Relaxed structures: BiTe

In BiTe, every Bi atom was replaced by Mn, Ge or Sb. Each began in the structure of BiTe, and the atoms and the lattice relaxed within its symmetry.

SbTe (Fm-3m), unstable to distortion according to a learned potential, relaxed in PBEsol (VASP):
{"group": "Fm-3m", "cell": {"a": 6.237}, "sites": [["Sb", "4a", 0, 0, 0], ["Te", "4b", 0, 0, 0.5]]}

SbTe (Fm-3m), held on the lattice of BiTe, relaxed in PBEsol (VASP):
{"group": "Fm-3m", "cell": {"a": 6.395}, "sites": [["Sb", "4a", 0, 0, 0], ["Te", "4b", 0, 0, 0.5]]}
